Hexagonal Er3Mn3Co8B4 from first principles

The starting structure is that of Ce3Co11B4 (P6/mmm), with Ce replaced by Er, and the Co on one of its sites replaced by Mn.

Method
VASP relaxed the atoms and the lattice in PBE, with PBE PAW potentials (B, Mn_pv, Co, Er_3), a 520 eV cutoff, Gaussian smearing of 0.1 eV and 6×6×3 k-points along the computed cell's own vectors. The spins are collinear and spin–orbit coupling is left out, so no moment has an orbital part. An atom's moment is the part within a sphere round it, so the atoms' moments needn't add up to the cell's. In a test, such moments on V to Ni lay typically 0.2 to 0.4 μB from measured ordered moments. In a test, a search of spin orders like the one below ended with antiparallel spins for three in four known antiferromagnets, and with parallel ones for seven in eight ferromagnets.

Computing times, on virtual CPUs of a shared Intel Xeon server
Method | k-points | Work | Runs | Total CPU time
PBE (VASP) | 6×6×3 | 1 cell of 18 atoms, relaxed | 4 | 1.8 h
A total includes any relaxation, mostly from another method's geometry, and further runs for band edges, spin states, other properties or references, whose cells and meshes can differ.

The 4f electrons of Er are frozen in the core, as in Er³⁺, so no computed moment includes theirs. By Hund's rules the free ion has 9 μB, from spin and orbit together, and a crystal's field can lower that. The PBE formation energy is against the pure elements, each relaxed by the same method, and has no fitted corrections. In a test on known compounds, such values lay typically 0.05 eV per atom from measured enthalpies, and over 0.18 in one case of ten. It doesn't show whether the crystal is stable against other compounds.

Structure
The crystal is hexagonal, P6/mmm (No. 191), with a = 5.048 Å, c = 9.817 Å. These and the sites are of the conventional cell, and the computed one has 18 atoms.

Element | Site | Position | Spin moment in PBE, without the 4f electrons of Er (μB)
B | 4h | 1/3, 2/3, 0.3436 | −0.08
Mn | 3g | 0, 1/2, 1/2 | 1.64
Co | 2c | 1/3, 2/3, 0 | 1.61
Co | 6i | 0, 1/2, 0.1985 | 0.77
Er | 2e | 0, 0, 0.3362 | −0.20
Er | 1a | 0, 0, 0 | −0.22

Results
Property | Method and value
Net spin moment of the 18-atom cell, without the 4f electrons of Er | PBE gives 11.81 μB
Formation energy | PBE gives −0.310 eV/atom
Volume | PBE gives 12.03 Å³ per atom

In PBE the state given has parallel spins, and no gap or one of under 0.1 eV. Its spins started with sizes of 4 μB on Mn and 2.5 μB on Co. The crystal was first relaxed from a start with parallel spins, and two other patterns of signs were then tried at that geometry. The first state is the one given. The nearest other had antiparallel spins that don't cancel, with a net moment of 9.57 μB for this cell, and lay 12 meV per atom of Co or Mn above it. An order that wasn't tried may lie lower. The relaxation kept the symmetry of the atoms and their starting spins. Any distortions of under 0.02 Å were then averaged out.